Relaxed structures: MgCd3Se2Te2

In MgCd3Se2Te2, every Mg atom was replaced by Be, Zn or Hg. Each began in the structure of MgCd3Se2Te2, and the atoms and the lattice relaxed within its symmetry.

MgCd3Se2Te2 (Cmm2), relaxed in PBEsol+D3 (SIESTA):
{"group": "Cmm2", "cell": {"a": 8.757, "b": 8.793, "c": 6.14}, "sites": [["Cd", "2a", 0, 0, 0.4879], ["Cd", "4c", 0.25, 0.25, 0.0184], ["Mg", "2b", 0, 0.5, 0.4704], ["Se", "4e", 0, 0.2503, 0.254], ["Te", "4d", 0.2446, 0.5, 0.7485]]}

BeCd3Se2Te2 (Cmm2), relaxed in r2SCAN (our DFT code):
{"group": "Cmm2", "cell": {"a": 8.583, "b": 8.727, "c": 6.084}, "sites": [["Be", "2b", 0, 0.5, 0.5261], ["Cd", "2a", 0, 0, 0.5084], ["Cd", "4c", 0.25, 0.25, 0.9796], ["Se", "4d", 0.2247, 0.5, 0.7274], ["Te", "4e", 0, 0.274, 0.2757]]}

ZnCd3Se2Te2 (Cmm2), relaxed in r2SCAN (our DFT code):
{"group": "Cmm2", "cell": {"a": 8.793, "b": 8.861, "c": 6.211}, "sites": [["Cd", "2a", 0, 0, 0.5149], ["Cd", "4c", 0.25, 0.25, 0.981], ["Se", "4d", 0.2379, 0.5, 0.7394], ["Te", "4e", 0, 0.2612, 0.2624], ["Zn", "2b", 0, 0.5, 0.5194]]}

HgCd3Se2Te2 (Cmm2), relaxed in PBEsol (our DFT code):
{"group": "Cmm2", "cell": {"a": 8.911, "b": 8.913, "c": 6.281}, "sites": [["Cd", "2a", 0, 0, 0.4712], ["Cd", "4c", 0.25, 0.25, 0.0176], ["Hg", "2b", 0, 0.5, 0.4969], ["Se", "4e", 0, 0.2521, 0.2481], ["Te", "4d", 0.2446, 0, 0.7503]]}

HgCd3Se2Te2 (Cmm2), relaxed in LDA (GPAW):
{"group": "Cmm2", "cell": {"a": 8.788, "b": 8.791, "c": 6.193}, "sites": [["Cd", "2a", 0, 0, 0.4737], ["Cd", "4c", 0.25, 0.25, 0.0168], ["Hg", "2b", 0, 0.5, 0.4955], ["Se", "4e", 0, 0.2511, 0.2476], ["Te", "4d", 0.2446, 0, 0.751]]}

HgCd3Se2Te2 (Cmm2), relaxed in PBEsol+D3 (SIESTA):
{"group": "Cmm2", "cell": {"a": 8.766, "b": 8.78, "c": 6.096}, "sites": [["Cd", "2a", 0, 0, 0.5883], ["Cd", "4c", 0.25, 0.25, 0.9813], ["Hg", "2b", 0, 0.5, 0.4426], ["Se", "4d", 0.2278, 0.5, 0.7492], ["Te", "4e", 0, 0.2223, 0.2541]]}
